V7PbO12 (C2/m)

The starting structure is that of Mn7PbO12 (Im-3), with Mn replaced by V.

VASP relaxed the atoms and the lattice in PBE+U, with PBE PAW potentials (O, V_pv, Pb_d), a 520 eV cutoff, Gaussian smearing of 0.05 eV, U = 3.25 eV on V d and 4×4×4 k-points along the computed cell's own vectors. r2SCAN was run once at that geometry, with no U, from the same starting spins. The spins are collinear and spin–orbit coupling is left out, so no moment has an orbital part. An atom's moment is the part within a sphere round it, so the atoms' moments needn't add up to the cell's. In a test, such moments on V to Ni lay typically 0.2 to 0.4 μB from measured ordered moments. In a test, a search of spin orders like the one below ended with antiparallel spins for three in four known antiferromagnets, and with parallel ones for seven in eight ferromagnets.

Computing times, on virtual CPUs of a shared Intel Xeon server
Method | k-points | Work | Runs | Total CPU time
PBE+U (VASP) | 4×4×4 | 1 cell of 20 atoms, relaxed | 11 | 12 h
r2SCAN (VASP) | 4×4×4 | 1 cell of 20 atoms, fixed geometry | 1 | 1.9 h
A total includes any relaxation, mostly from another method's geometry, and further runs for band edges, spin states, other properties or references, whose cells and meshes can differ.

A machine-learned potential finds that the relaxed structure, once disturbed, distorts and gains about 48 meV per atom or more. In a metal, r2SCAN tends to overstate moments. The PBE+U formation energy is against the pure elements, each relaxed by the same method but with no U on V. It includes the fitted corrections of Wang et al. (2021) that the Materials Project uses: −0.687 eV for each O and −1.700 eV for each V. In a test on known compounds, such values lay typically 0.05 eV per atom from measured enthalpies, and over 0.18 in one case of ten. It doesn't show whether the crystal is stable against other compounds.

The crystal is monoclinic, C2/m (No. 12), with a = 10.691 Å, b = 7.631 Å, c = 7.605 Å, β = 134.5°. These and the sites are of the conventional cell, and the computed one has 20 atoms.

Element | Site | Position | Spin moment in PBE+U (μB) | Spin moment in r2SCAN (μB)
O | 4i | 0.3222, 0, 0.1284 | −0.03 | −0.07
O | 4i | 0.3048, 0, 0.4809 | 0.03 | 0.00
O | 8j | 0.0009, 0.1836, 0.3134 | 0.01 | 0.02
O | 8j | 0.1826, 0.3119, 0.1915 | 0.01 | 0.00
V | 2b | 0, 1/2, 0 | 1.92 | 1.89
V | 2d | 0, 1/2, 1/2 | 1.92 | 1.89
V | 2c | 0, 0, 1/2 | −1.91 | −1.87
V | 4e | 1/4, 1/4, 0 | 1.87 | 1.77
V | 4f | 1/4, 1/4, 1/2 | −1.46 | −1.39
Pb | 2a | 0, 0, 0 | 0.00 | 0.00

Net spin moment of the 20-atom cell: PBE+U gives 3.00 μB, r2SCAN gives 2.80 μB
Formation energy: PBE+U gives −2.304 eV/atom
Volume: PBE+U gives 11.06 Å³ per atom

In PBE+U the state given has antiparallel spins that don't cancel, and no gap or one of under 0.1 eV. Its spins started with sizes of 3 μB on V. The crystal was first relaxed from a start with parallel spins, and two other patterns of signs were then tried at that geometry. The lower lay 93 meV per atom of V below the first state, so it was relaxed in its turn and is the one given. The first had parallel spins, with a net moment of 13.00 μB for this cell. An order that wasn't tried may lie lower. The relaxation kept the symmetry of the atoms and their starting spins. Any distortions of under 0.02 Å were then averaged out. The crystal started in the space group Im-3 and ended in C2/m. That change may belong to this one state at 0 K, and need not be seen in a sample.